Computed properties of Ni3RhAl8 (Pm-3m)

Ni3RhAl8 was built from PdAl2 (Fm-3m) by replacing Pd by Rh, then replacing 75% of the Rh by Ni in an ordered pattern.

Method
The geometry is from r2SCAN (VASP, 450 eV cutoff) under symmetry constraints. Single-point runs followed with the hybrid HSE06 (VASP). Values from the machine-learned potential MACE-MPA-0 follow a separate relaxation.

Computing times, on virtual CPUs of a shared Intel Xeon server
Method | k-points | One run
r2SCAN (VASP) | 6×6×6 | 4.6 min on 1 CPU
mBEEF (VASP) | 6×6×6 | 2.8 min on 2 CPUs
HSE06 (VASP) | 6×6×6 | 8.8 min on 16 CPUs
MACE-MPA-0 | n/a | under 1 s on 1 CPU
One run is the wall time to compute the 12-atom cell from scratch, at fixed geometry with those k-points, plus any analysis of its bands, orbitals and charges, which differs between methods. HSE06 (VASP) takes its exact exchange from every second k-point along each axis.

r2SCAN: This metal's shear constants change too much with the k-mesh or smearing to give. The properties listed below are for a state with no moment on Ni. HSE06 tends to make a metal's bands too wide and its moments too large, so a GGA is often nearer to measurement. The density of states is a broadened average over interpolated bands, and can be 20% or more from the value at the Fermi level itself.

Structure
The crystal is cubic (Pm-3m). Its primitive cell in POSCAR format:
Ni3RhAl8
1.0
5.6853 0 0
0 -5.6853 0
0 0 -5.6853
Al Ni Rh
8 3 1
Direct
0.2457 0.7543 0.7457
0.2457 0.2457 0.2543
0.7543 0.7543 0.2543
0.7543 0.2457 0.7457
0.7543 0.2457 0.2543
0.7543 0.7543 0.7457
0.2457 0.2457 0.7457
0.2457 0.7543 0.2543
0 0 0
0 0.5 0.5
0.5 0 0.5
0.5 0.5 0

Properties
Property | Method and value
Formation energy (eV/atom) | r2SCAN gives −0.520, MACE-MPA-0 gives −0.508
Volume per atom (Å³) | r2SCAN gives 15.31, MACE-MPA-0 gives 15.69
Bulk modulus (GPa) | r2SCAN gives 125, MACE-MPA-0 gives 103
Density of states within 0.4 eV of E_F (states/eV per atom) | r2SCAN gives 0.43, HSE06 gives 0.34

It has no band gap in r2SCAN. It has none in HSE06 either.

Stability
At 0 K, PBEsol in the program VASP finds no imaginary vibration at the zone centre. Its r2SCAN energy of mixing from RhAl2 and NiAl2 in the Fm-3m structure is +5 meV/atom.